Relaxed structures: HfAgZn

Films of HfAgZn with (10-10) faces were cut to different thicknesses. Each has the bulk's composition, and bare surfaces. Indices refer to the conventional cell of the ordered crystal (P-62m). The in-plane lattice was held at the bulk's, and all atoms relaxed.

The (10-10) surface of HfAgZn (P-62m), 6.7 Å film, relaxed in PBEsol:
9
Lattice="7.744 0 0 0 2.9535 0 0 0 17.9432" pbc="T T F"
Hf 2.41 0 6.635
Ag 7.635 1.477 6.59
Zn 4.971 1.477 6.892
Ag 3.996 0 8.972
Hf 6.899 0 8.972
Zn 1.663 1.477 8.972
Zn 4.971 1.477 11.052
Hf 2.41 0 11.308
Ag 7.635 1.477 11.353

The (10-10) surface of HfAgZn (P-62m), 6.7 Å film, relaxed in r2SCAN:
9
Lattice="7.7867 0 0 0 2.9909 0 0 0 17.9432" pbc="T T F"
Ag 7.649 1.495 6.54
Hf 2.402 0 6.62
Zn 4.971 1.495 6.87
Ag 4.064 0 8.972
Hf 6.999 0 8.972
Zn 1.72 1.495 8.972
Zn 4.971 1.495 11.074
Hf 2.402 0 11.323
Ag 7.649 1.495 11.403

The (10-10) surface of HfAgZn (P-62m), 13.4 Å film, relaxed in PBEsol:
18
Lattice="7.744 0 0 0 2.9535 0 0 0 24.6492" pbc="T T F"
Ag 7.364 1.477 6.337
Hf 2.155 0 6.696
Zn 4.688 1.477 6.825
Hf 6.946 0 8.801
Ag 4.027 0 9.019
Zn 1.727 1.477 9.056
Zn 5.199 1.477 10.932
Ag 0.138 1.477 11.158
Hf 2.604 0 11.49
Hf 6.476 0 13.159
Ag 4.01 1.477 13.491
Zn 1.327 1.477 13.717
Ag 0.155 0 15.63
Zn 5.599 1.477 15.593
Hf 3.074 0 15.848
Zn 0.816 1.477 17.825
Hf 6.027 0 17.953
Ag 3.492 1.477 18.313

The (10-10) surface of HfAgZn (P-62m), 20.1 Å film, relaxed in PBEsol:
27
Lattice="7.744 0 0 0 2.9535 0 0 0 31.3552" pbc="T T F"
Ag 7.295 1.477 6.331
Hf 2.088 0 6.699
Zn 4.621 1.477 6.825
Hf 6.899 0 8.797
Ag 3.978 0 9.023
Zn 1.673 1.477 9.061
Zn 5.163 1.477 10.932
Ag 0.08 1.477 11.165
Hf 2.546 0 11.479
Hf 6.437 0 13.193
Ag 3.994 1.477 13.449
Zn 1.246 1.477 13.687
Ag 0.107 0 15.678
Hf 2.963 0 15.678
Zn 5.562 1.477 15.678
Zn 1.246 1.477 17.668
Ag 3.994 1.477 17.907
Hf 6.437 0 18.162
Hf 2.546 0 19.876
Ag 0.08 1.477 20.19
Zn 5.163 1.477 20.423
Ag 3.978 0 22.333
Zn 1.673 1.477 22.294
Hf 6.899 0 22.558
Zn 4.621 1.477 24.53
Hf 2.088 0 24.656
Ag 7.295 1.477 25.024
